Crystal record: Au5Ag4Ge (P4/mmm)

The starting structure is a calculated one from the Alexandria database (agm006110467).

The geometry is from r2SCAN (our DFT code, 500 eV cutoff) under symmetry constraints. Values from PBEsol (our DFT code) and the machine-learned potential SevenNet-l3i5 follow a separate relaxation.

Computing times, on virtual CPUs of a shared AMD EPYC server
Method | k-points | One run
r2SCAN (our DFT code) | 12×12×2 | 94 s on 1 CPU
r2SCAN (VASP) | 12×12×2 | not given
PBEsol (our DFT code) | 12×12×2 | 61 s on 1 CPU
MS1 (VASP) | 12×12×2 | not given
r2SCAN+rVV10 (our DFT code) | 12×12×2 | 55 s on 1 CPU
HSE06 (our DFT code) | 11×11×2 | 38 s on 8 CPUs
SevenNet-l3i5 | n/a | under 1 s on 1 CPU
One run is the wall time to compute the 10-atom cell from scratch, at fixed geometry with those k-points, plus any analysis of its bands, orbitals and charges, which differs between methods.

The density of states is a broadened average over interpolated bands, and can be 20% or more from the value at the Fermi level itself.

Property | r2SCAN | PBEsol | SevenNet-l3i5
Formation energy (eV/atom) | −0.002 | −0.022 | −0.023
Volume per atom (Å³) | 17.54 | 16.96 | 18.15
Bulk modulus (GPa) | n/a | 138 | 108
Density of states at E_F (states/eV per atom) | 0.30 | 0.31 | n/a
Highest phonon at Γ (cm⁻¹) | n/a | 165 | 148

It has no band gap in r2SCAN. It has none in HSE06 either.

At 0 K, PBEsol finds no imaginary vibration at the zone centre, though SevenNet-l3i5 finds a vibration that is very soft or unstable.

The crystal is tetragonal (P4/mmm). Its primitive cell in extended XYZ format, in Å:
10
Lattice="2.9182 0 0 0 2.9182 0 0 0 20.5999" pbc="T T T"
Ge 0 0 10.3
Ag 0 0 2.038
Ag 0 0 18.562
Ag 0 0 6.122
Ag 0 0 14.478
Au 1.459 1.459 0
Au 1.459 1.459 4.078
Au 1.459 1.459 16.521
Au 1.459 1.459 8.18
Au 1.459 1.459 12.42